Relaxed structures: Mg6ZnGa

In Mg6ZnGa, one Ga atom in 8 was replaced by Cd or In. All runs used one cell of 64 atoms, in which the atoms and the lattice relaxed.

Mg6ZnGa (Amm2), relaxed in r2SCAN:
{"group": "Amm2", "cell": {"a": 4.885, "b": 6.324, "c": 10.442}, "sites": [["Ga", "2b", 0.5, 0, 0.6667], ["Mg", "2a", 0, 0, 0.4991], ["Mg", "2a", 0, 0, 0.9996], ["Mg", "4d", 0, 0.248, 0.2425], ["Mg", "4e", 0.5, 0.2499, 0.4176], ["Zn", "2b", 0.5, 0, 0.1661]]}

Mg6ZnGa (Amm2), relaxed in PBEsol:
{"group": "Amm2", "cell": {"a": 4.882, "b": 6.308, "c": 10.445}, "sites": [["Ga", "2b", 0.5, 0, 0.6663], ["Mg", "2a", 0, 0, 0], ["Mg", "2a", 0, 0, 0.4994], ["Mg", "4d", 0, 0.248, 0.2428], ["Mg", "4e", 0.5, 0.25, 0.9172], ["Zn", "2b", 0.5, 0, 0.1658]]}

Mg6ZnGa (Amm2), relaxed in HISS:
{"group": "Amm2", "cell": {"a": 4.92, "b": 6.36, "c": 10.528}, "sites": [["Ga", "2b", 0.5, 0, 0.6659], ["Mg", "2a", 0, 0, 0.4992], ["Mg", "2a", 0, 0, 0.9999], ["Mg", "4d", 0, 0.2486, 0.2432], ["Mg", "4e", 0.5, 0.2499, 0.9172], ["Zn", "2b", 0.5, 0, 0.1658]]}

Mg6ZnGa (Amm2), relaxed in HSE06:
{"group": "Amm2", "cell": {"a": 4.931, "b": 6.356, "c": 10.539}, "sites": [["Ga", "2b", 0.5, 0, 0.666], ["Mg", "2a", 0, 0, 0.4991], ["Mg", "2a", 0, 0, 0.9998], ["Mg", "4d", 0, 0.2487, 0.2434], ["Mg", "4e", 0.5, 0.2498, 0.9171], ["Zn", "2b", 0.5, 0, 0.1658]]}

Cd substituting for Ga in Mg6ZnGa (Amm2), 1 in 8, relaxed in r2SCAN:
{"group": "Fmm2", "cell": {"a": 12.638, "b": 19.567, "c": 20.958}, "sites": [["Cd", "4a", 0, 0, 0.7084], ["Ga", "4a", 0, 0, 0.2082], ["Ga", "8b", 0.25, 0.25, 0.4584], ["Ga", "8c", 0, 0.249, 0.2084], ["Ga", "8d", 0.2491, 0, 0.4581], ["Mg", "8c", 0, 0.1248, 0.1244], ["Mg", "8c", 0, 0.125, 0.3749], ["Mg", "8c", 0, 0.125, 0.8749], ["Mg", "8c", 0, 0.1262, 0.6239], ["Mg", "8d", 0.1246, 0, 0.3337], ["Mg", "8d", 0.1251, 0, 0.0833], ["Mg", "8d", 0.1251, 0, 0.5805], ["Mg", "8d", 0.1264, 0, 0.8357], ["Mg", "16e", 0.1239, 0.1262, 0.4959], ["Mg", "16e", 0.124, 0.125, 0.9961], ["Mg", "16e", 0.1248, 0.2498, 0.3349], ["Mg", "16e", 0.1252, 0.2496, 0.0833], ["Mg", "16e", 0.126, 0.1251, 0.2465], ["Mg", "16e", 0.1269, 0.127, 0.7471], ["Mg", "16e", 0.2494, 0.1247, 0.6248], ["Mg", "16e", 0.2498, 0.1253, 0.3749], ["Zn", "4a", 0, 0, 0.4564], ["Zn", "4a", 0, 0, 0.9587], ["Zn", "8b", 0.25, 0.25, 0.2078], ["Zn", "8c", 0, 0.2494, 0.958], ["Zn", "8d", 0.2498, 0, 0.2078]]}

Cd substituting for Ga in Mg6ZnGa (Amm2), 1 in 8, relaxed in PBEsol:
{"group": "Fmm2", "cell": {"a": 12.602, "b": 19.548, "c": 20.958}, "sites": [["Cd", "4a", 0, 0, 0.7082], ["Ga", "4a", 0, 0, 0.2081], ["Ga", "8b", 0.25, 0.25, 0.4583], ["Ga", "8c", 0, 0.2492, 0.2083], ["Ga", "8d", 0.2492, 0, 0.458], ["Mg", "8c", 0, 0.1249, 0.1247], ["Mg", "8c", 0, 0.125, 0.3752], ["Mg", "8c", 0, 0.1251, 0.8752], ["Mg", "8c", 0, 0.126, 0.6242], ["Mg", "8d", 0.1247, 0, 0.3335], ["Mg", "8d", 0.1251, 0, 0.0832], ["Mg", "8d", 0.1252, 0, 0.5809], ["Mg", "8d", 0.1261, 0, 0.8352], ["Mg", "16e", 0.1239, 0.126, 0.4961], ["Mg", "16e", 0.124, 0.125, 0.9962], ["Mg", "16e", 0.1248, 0.2498, 0.3346], ["Mg", "16e", 0.1252, 0.2497, 0.0832], ["Mg", "16e", 0.126, 0.1252, 0.2466], ["Mg", "16e", 0.1268, 0.1267, 0.7471], ["Mg", "16e", 0.2496, 0.1248, 0.6249], ["Mg", "16e", 0.2499, 0.1252, 0.3751], ["Zn", "4a", 0, 0, 0.4565], ["Zn", "4a", 0, 0, 0.9583], ["Zn", "8b", 0.25, 0.25, 0.2077], ["Zn", "8c", 0, 0.2495, 0.9579], ["Zn", "8d", 0.2495, 0, 0.2076]]}

Cd substituting for Ga in Mg6ZnGa (Amm2), 1 in 8, relaxed in HISS:
{"group": "Fmm2", "cell": {"a": 12.706, "b": 19.702, "c": 21.136}, "sites": [["Cd", "4a", 0, 0, 0.7081], ["Ga", "4a", 0, 0, 0.2079], ["Ga", "8b", 0.25, 0.25, 0.4581], ["Ga", "8c", 0, 0.2489, 0.2082], ["Ga", "8d", 0.2491, 0, 0.4578], ["Mg", "8c", 0, 0.1248, 0.1245], ["Mg", "8c", 0, 0.125, 0.8751], ["Mg", "8c", 0, 0.1251, 0.3751], ["Mg", "8c", 0, 0.1263, 0.6239], ["Mg", "8d", 0.1245, 0, 0.3337], ["Mg", "8d", 0.1251, 0, 0.5802], ["Mg", "8d", 0.1252, 0, 0.0831], ["Mg", "8d", 0.1264, 0, 0.8356], ["Mg", "16e", 0.1242, 0.1263, 0.4962], ["Mg", "16e", 0.1243, 0.1251, 0.9964], ["Mg", "16e", 0.1247, 0.2498, 0.3348], ["Mg", "16e", 0.1252, 0.2496, 0.0831], ["Mg", "16e", 0.1258, 0.1252, 0.2468], ["Mg", "16e", 0.1266, 0.1271, 0.7475], ["Mg", "16e", 0.2494, 0.1248, 0.6249], ["Mg", "16e", 0.2498, 0.1253, 0.3751], ["Zn", "4a", 0, 0, 0.4561], ["Zn", "4a", 0, 0, 0.9585], ["Zn", "8b", 0.25, 0.25, 0.2075], ["Zn", "8c", 0, 0.2494, 0.9579], ["Zn", "8d", 0.2499, 0, 0.2075]]}

Cd substituting for Ga in Mg6ZnGa (Amm2), 1 in 8, relaxed in HSE06:
{"group": "Fmm2", "cell": {"a": 12.702, "b": 19.735, "c": 21.154}, "sites": [["Cd", "4a", 0, 0, 0.708], ["Ga", "4a", 0, 0, 0.208], ["Ga", "8b", 0.25, 0.25, 0.4581], ["Ga", "8c", 0, 0.2491, 0.2082], ["Ga", "8d", 0.2492, 0, 0.4579], ["Mg", "8c", 0, 0.1248, 0.1245], ["Mg", "8c", 0, 0.1251, 0.8751], ["Mg", "8c", 0, 0.1251, 0.3751], ["Mg", "8c", 0, 0.1262, 0.6239], ["Mg", "8d", 0.1245, 0, 0.3336], ["Mg", "8d", 0.1251, 0, 0.0831], ["Mg", "8d", 0.1252, 0, 0.5803], ["Mg", "8d", 0.1263, 0, 0.8354], ["Mg", "16e", 0.1242, 0.1262, 0.4963], ["Mg", "16e", 0.1243, 0.1251, 0.9965], ["Mg", "16e", 0.1247, 0.2498, 0.3347], ["Mg", "16e", 0.1252, 0.2497, 0.0831], ["Mg", "16e", 0.1257, 0.1252, 0.2469], ["Mg", "16e", 0.1266, 0.127, 0.7475], ["Mg", "16e", 0.2495, 0.1248, 0.6248], ["Mg", "16e", 0.2498, 0.1253, 0.3751], ["Zn", "4a", 0, 0, 0.4562], ["Zn", "4a", 0, 0, 0.9584], ["Zn", "8b", 0.25, 0.25, 0.2075], ["Zn", "8c", 0, 0.2494, 0.9579], ["Zn", "8d", 0.2495, 0, 0.2075]]}

In substituting for Ga in Mg6ZnGa (Amm2), 1 in 8, relaxed in r2SCAN:
{"group": "Fmm2", "cell": {"a": 12.657, "b": 19.6, "c": 20.945}, "sites": [["Ga", "4a", 0, 0, 0.2081], ["Ga", "8b", 0.25, 0.25, 0.4586], ["Ga", "8c", 0, 0.2489, 0.2085], ["Ga", "8d", 0.249, 0, 0.458], ["In", "4a", 0, 0, 0.7087], ["Mg", "8c", 0, 0.1247, 0.1244], ["Mg", "8c", 0, 0.1247, 0.3748], ["Mg", "8c", 0, 0.1251, 0.8748], ["Mg", "8c", 0, 0.1267, 0.6236], ["Mg", "8d", 0.1247, 0, 0.3334], ["Mg", "8d", 0.125, 0, 0.0835], ["Mg", "8d", 0.1255, 0, 0.5797], ["Mg", "8d", 0.127, 0, 0.8363], ["Mg", "16e", 0.1239, 0.1264, 0.4959], ["Mg", "16e", 0.1241, 0.1248, 0.9962], ["Mg", "16e", 0.1249, 0.2495, 0.3349], ["Mg", "16e", 0.1254, 0.2494, 0.0837], ["Mg", "16e", 0.1256, 0.1251, 0.2463], ["Mg", "16e", 0.1278, 0.128, 0.7472], ["Mg", "16e", 0.2494, 0.1245, 0.6248], ["Mg", "16e", 0.2497, 0.1252, 0.3748], ["Zn", "4a", 0, 0, 0.4568], ["Zn", "4a", 0, 0, 0.9585], ["Zn", "8b", 0.25, 0.25, 0.2079], ["Zn", "8c", 0, 0.2495, 0.9583], ["Zn", "8d", 0.248, 0, 0.208]]}

In substituting for Ga in Mg6ZnGa (Amm2), 1 in 8, relaxed in PBEsol:
{"group": "Fmm2", "cell": {"a": 12.618, "b": 19.59, "c": 20.951}, "sites": [["Ga", "4a", 0, 0, 0.208], ["Ga", "8b", 0.25, 0.25, 0.4585], ["Ga", "8c", 0, 0.249, 0.2083], ["Ga", "8d", 0.249, 0, 0.4579], ["In", "4a", 0, 0, 0.7087], ["Mg", "8c", 0, 0.1246, 0.375], ["Mg", "8c", 0, 0.1247, 0.1246], ["Mg", "8c", 0, 0.1251, 0.8749], ["Mg", "8c", 0, 0.1267, 0.6238], ["Mg", "8d", 0.1247, 0, 0.3332], ["Mg", "8d", 0.1249, 0, 0.0833], ["Mg", "8d", 0.1255, 0, 0.5798], ["Mg", "8d", 0.1269, 0, 0.836], ["Mg", "16e", 0.1239, 0.1263, 0.496], ["Mg", "16e", 0.124, 0.1248, 0.9963], ["Mg", "16e", 0.1249, 0.2495, 0.3348], ["Mg", "16e", 0.1254, 0.2494, 0.0836], ["Mg", "16e", 0.1256, 0.1251, 0.2464], ["Mg", "16e", 0.1278, 0.1279, 0.7472], ["Mg", "16e", 0.2495, 0.1245, 0.6249], ["Mg", "16e", 0.2497, 0.1252, 0.375], ["Zn", "4a", 0, 0, 0.4568], ["Zn", "4a", 0, 0, 0.9582], ["Zn", "8b", 0.25, 0.25, 0.2077], ["Zn", "8c", 0, 0.2495, 0.9581], ["Zn", "8d", 0.2475, 0, 0.2078]]}

In substituting for Ga in Mg6ZnGa (Amm2), 1 in 8, relaxed in HISS:
{"group": "Fmm2", "cell": {"a": 12.725, "b": 19.742, "c": 21.111}, "sites": [["Ga", "4a", 0, 0, 0.2079], ["Ga", "8b", 0.25, 0.25, 0.4583], ["Ga", "8c", 0, 0.2489, 0.2081], ["Ga", "8d", 0.2492, 0, 0.4578], ["In", "4a", 0, 0, 0.7085], ["Mg", "8c", 0, 0.1247, 0.1245], ["Mg", "8c", 0, 0.1248, 0.3749], ["Mg", "8c", 0, 0.1252, 0.8748], ["Mg", "8c", 0, 0.1267, 0.6237], ["Mg", "8d", 0.1246, 0, 0.3335], ["Mg", "8d", 0.125, 0, 0.0834], ["Mg", "8d", 0.1257, 0, 0.58], ["Mg", "8d", 0.1268, 0, 0.8361], ["Mg", "16e", 0.1242, 0.1262, 0.4962], ["Mg", "16e", 0.1243, 0.1248, 0.9965], ["Mg", "16e", 0.1248, 0.2495, 0.3347], ["Mg", "16e", 0.1254, 0.125, 0.2466], ["Mg", "16e", 0.1254, 0.2495, 0.0834], ["Mg", "16e", 0.1275, 0.1278, 0.7475], ["Mg", "16e", 0.2495, 0.1246, 0.6248], ["Mg", "16e", 0.2498, 0.1253, 0.3749], ["Zn", "4a", 0, 0, 0.4568], ["Zn", "4a", 0, 0, 0.9582], ["Zn", "8b", 0.25, 0.25, 0.2076], ["Zn", "8c", 0, 0.2496, 0.958], ["Zn", "8d", 0.2482, 0, 0.2078]]}

In substituting for Ga in Mg6ZnGa (Amm2), 1 in 8, relaxed in HSE06:
{"group": "Fmm2", "cell": {"a": 12.719, "b": 19.781, "c": 21.129}, "sites": [["Ga", "4a", 0, 0, 0.2079], ["Ga", "8b", 0.25, 0.25, 0.4583], ["Ga", "8c", 0, 0.2489, 0.2082], ["Ga", "8d", 0.2492, 0, 0.4579], ["In", "4a", 0, 0, 0.7085], ["Mg", "8c", 0, 0.1247, 0.1245], ["Mg", "8c", 0, 0.1248, 0.3748], ["Mg", "8c", 0, 0.1252, 0.8748], ["Mg", "8c", 0, 0.1267, 0.6236], ["Mg", "8d", 0.1246, 0, 0.3334], ["Mg", "8d", 0.1249, 0, 0.0833], ["Mg", "8d", 0.1257, 0, 0.58], ["Mg", "8d", 0.1268, 0, 0.836], ["Mg", "16e", 0.1242, 0.1262, 0.4963], ["Mg", "16e", 0.1243, 0.1248, 0.9965], ["Mg", "16e", 0.1248, 0.2495, 0.3346], ["Mg", "16e", 0.1253, 0.1251, 0.2467], ["Mg", "16e", 0.1254, 0.2494, 0.0834], ["Mg", "16e", 0.1275, 0.1278, 0.7475], ["Mg", "16e", 0.2496, 0.1246, 0.6247], ["Mg", "16e", 0.2498, 0.1252, 0.3749], ["Zn", "4a", 0, 0, 0.4568], ["Zn", "4a", 0, 0, 0.9582], ["Zn", "8b", 0.25, 0.25, 0.2076], ["Zn", "8c", 0, 0.2495, 0.958], ["Zn", "8d", 0.2477, 0, 0.2077]]}
